Tetragonal LaBa2BiO6 from first principles

LaBa2BiO6 was built from ScPb2NbO6 (P4/mmm; itself made from PbTiO3 by substitution) by replacing Nb by Bi, then replacing Pb by Ba, then replacing Sc by La.

We optimised the atoms and lattice with plane-wave PBEsol in VASP, keeping the symmetry. For comparison we relaxed it with the machine-learned potential MACE-MPA-0.

Computing times, on virtual CPUs of a shared server
Method | k-points | One run
PBEsol (VASP) | 7×7×4 | 4.3 min on 1 CPU
TPSS (VASP) | 7×7×4 | 7.1 min on 2 CPUs
MACE-MPA-0 | n/a | under 1 s on 1 CPU
One run is the wall time to compute the 10-atom cell from scratch, at fixed geometry with those k-points, plus any analysis of its bands, orbitals and charges, which differs between methods.

A machine-learned potential finds that this structure, once disturbed, distorts and gains at least 58 meV per atom. The density of states is a broadened average over interpolated bands, and can be 20% or more from the value at the Fermi level itself.

{"space_group": "P4/mmm (No. 123)", "abc_angstrom": [4.44, 4.44, 8.835], "angles": [90, 90, 90], "sites": [["O", "2f", 0, 0.5, 0], ["O", "2h", 0.5, 0.5, 0.2351], ["O", "2e", 0, 0.5, 0.5], ["La", "1d", 0.5, 0.5, 0.5], ["Bi", "1c", 0.5, 0.5, 0], ["Ba", "2g", 0, 0, 0.2493]]}

At 0 K, MACE-MPA-0 finds it unstable, with imaginary vibration at the zone centre (down to 83i cm⁻¹).

Formation energy (eV/atom): PBEsol gives −2.308, MACE-MPA-0 gives −2.397
Volume per atom (Å³): PBEsol gives 17.42, MACE-MPA-0 gives 18.01
Bulk modulus (GPa): MACE-MPA-0 gives 100
Density of states at E_F (states/eV per atom): PBEsol gives 0.26

It has no band gap in PBEsol, and the states at the Fermi level are mainly O p.